Relaxed structures: W2Mo2S7Se

Biaxial strain was applied to W2Mo2S7Se in the (001) plane. Positive strain is tensile. Indices refer to the conventional cell of the ordered crystal (Pm). The atoms and the rest of the lattice relaxed, so that the only stress is the imposed one.

W2Mo2S7Se (Pm), relaxed in PBE+D3(BJ) (GPAW):
{"group": "Pm", "cell": {"a": 5.49, "b": 3.17, "c": 12.266, "beta": 98.54}, "sites": [["Mo", "1a", 0.0004, 0, 0.0044], ["Mo", "1b", 0.9995, 0.5, 0.4974], ["S", "1a", 0.1228, 0, 0.3685], ["S", "1a", 0.2089, 0, 0.6261], ["S", "1a", 0.6257, 0, 0.8756], ["S", "1a", 0.7111, 0, 0.1338], ["S", "1b", 0.2113, 0.5, 0.1318], ["S", "1b", 0.6225, 0.5, 0.3684], ["S", "1b", 0.7074, 0.5, 0.6263], ["Se", "1b", 0.121, 0.5, 0.8621], ["W", "1a", 0.4978, 0, 0.4972], ["W", "1b", 0.5035, 0.5, 0.0045]]}

W2Mo2S7Se (Pm), -0.5% biaxial strain in the (001) plane, relaxed in PBE+D3(BJ) (GPAW):
{"group": "Pm", "cell": {"a": 5.462, "b": 3.154, "c": 12.297, "beta": 98.47}, "sites": [["Mo", "1a", 0.0005, 0, 0.0044], ["Mo", "1b", 0.9995, 0.5, 0.4975], ["S", "1a", 0.1226, 0, 0.3684], ["S", "1a", 0.2088, 0, 0.6262], ["S", "1a", 0.6258, 0, 0.8754], ["S", "1a", 0.7113, 0, 0.1339], ["S", "1b", 0.2113, 0.5, 0.1319], ["S", "1b", 0.6226, 0.5, 0.3683], ["S", "1b", 0.7075, 0.5, 0.6264], ["Se", "1b", 0.1209, 0.5, 0.8619], ["W", "1a", 0.4979, 0, 0.4972], ["W", "1b", 0.5034, 0.5, 0.0044]]}

W2Mo2S7Se (Pm), -1% biaxial strain in the (001) plane, relaxed in PBE+D3(BJ) (GPAW):
{"group": "Pm", "cell": {"a": 5.435, "b": 3.138, "c": 12.328, "beta": 98.41}, "sites": [["Mo", "1a", 0.0006, 0, 0.0043], ["Mo", "1b", 0.9994, 0.5, 0.4975], ["S", "1a", 0.1225, 0, 0.3683], ["S", "1a", 0.2088, 0, 0.6264], ["S", "1a", 0.6258, 0, 0.8753], ["S", "1a", 0.7114, 0, 0.134], ["S", "1b", 0.2112, 0.5, 0.1321], ["S", "1b", 0.6227, 0.5, 0.3682], ["S", "1b", 0.7076, 0.5, 0.6266], ["Se", "1b", 0.1208, 0.5, 0.8618], ["W", "1a", 0.4979, 0, 0.4972], ["W", "1b", 0.5033, 0.5, 0.0044]]}

W2Mo2S7Se (Pm), -1.5% biaxial strain in the (001) plane, relaxed in PBE+D3(BJ) (GPAW):
{"group": "Pm", "cell": {"a": 5.407, "b": 3.122, "c": 12.358, "beta": 98.33}, "sites": [["Mo", "1a", 0.0007, 0, 0.0044], ["Mo", "1b", 0.9994, 0.5, 0.4974], ["S", "1a", 0.1224, 0, 0.3682], ["S", "1a", 0.2086, 0, 0.6264], ["S", "1a", 0.626, 0, 0.8752], ["S", "1a", 0.7115, 0, 0.1341], ["S", "1b", 0.2111, 0.5, 0.1323], ["S", "1b", 0.6228, 0.5, 0.3681], ["S", "1b", 0.7076, 0.5, 0.6267], ["Se", "1b", 0.1208, 0.5, 0.8616], ["W", "1a", 0.4979, 0, 0.4972], ["W", "1b", 0.5032, 0.5, 0.0045]]}

W2Mo2S7Se (Pm), -1.5% biaxial strain in the (001) plane, other dimensions held, relaxed in PBE+D3(BJ) (GPAW):
{"group": "Pm", "cell": {"a": 5.407, "b": 3.122, "c": 12.262, "beta": 98.4}, "sites": [["Mo", "1a", 0.0007, 0, 0.0044], ["Mo", "1b", 0.9994, 0.5, 0.4975], ["S", "1a", 0.1221, 0, 0.3672], ["S", "1a", 0.2091, 0, 0.6274], ["S", "1a", 0.6256, 0, 0.8743], ["S", "1a", 0.7118, 0, 0.135], ["S", "1b", 0.2115, 0.5, 0.1332], ["S", "1b", 0.6224, 0.5, 0.3671], ["S", "1b", 0.7079, 0.5, 0.6276], ["Se", "1b", 0.1204, 0.5, 0.8607], ["W", "1a", 0.4979, 0, 0.4972], ["W", "1b", 0.5033, 0.5, 0.0044]]}
